Relaxed structures: MoReS4

A uniaxial stress strained a sheet of MoReS4 in its plane, at right angles to a shortest lattice vector. Positive strain is tensile. The atoms and the rest of the lattice relaxed, so that the only stress is the imposed one.

A sheet of MoReS4, -0.5% uniaxial strain in its plane, at right angles to a shortest lattice vector, relaxed in PBE (VASP):
6
Lattice="5.5349 0 0 0 3.1454 0 0 0 16.4104" pbc="T T F"
S 3.685 0 6.568
S 0.931 1.573 6.705
Re 5.413 0 8.205
Mo 2.881 1.573 8.205
S 0.931 1.573 9.705
S 3.685 0 9.842

A sheet of MoReS4, +0.5% uniaxial strain in its plane, at right angles to a shortest lattice vector, relaxed in PBE (VASP):
6
Lattice="5.5905 0 0 0 3.1399 0 0 0 16.4104" pbc="T T F"
S 3.724 0 6.575
S 0.941 1.57 6.712
Re 5.464 0 8.205
Mo 2.909 1.57 8.205
S 0.941 1.57 9.698
S 3.724 0 9.835

A sheet of MoReS4, +1% uniaxial strain in its plane, at right angles to a shortest lattice vector, relaxed in PBE (VASP):
6
Lattice="5.6183 0 0 0 3.138 0 0 0 16.4104" pbc="T T F"
S 3.744 0 6.579
S 0.946 1.569 6.716
Re 5.49 0 8.205
Mo 2.922 1.569 8.205
S 0.946 1.569 9.694
S 3.744 0 9.831

A sheet of MoReS4, +1% uniaxial strain in its plane, at right angles to a shortest lattice vector, other dimensions held, relaxed in PBE (VASP):
6
Lattice="5.6183 0 0 0 3.1431 0 0 0 16.4104" pbc="T T F"
S 3.744 0 6.582
S 0.945 1.572 6.717
Re 5.492 0 8.205
Mo 2.921 1.572 8.205
S 0.945 1.572 9.693
S 3.744 0 9.828
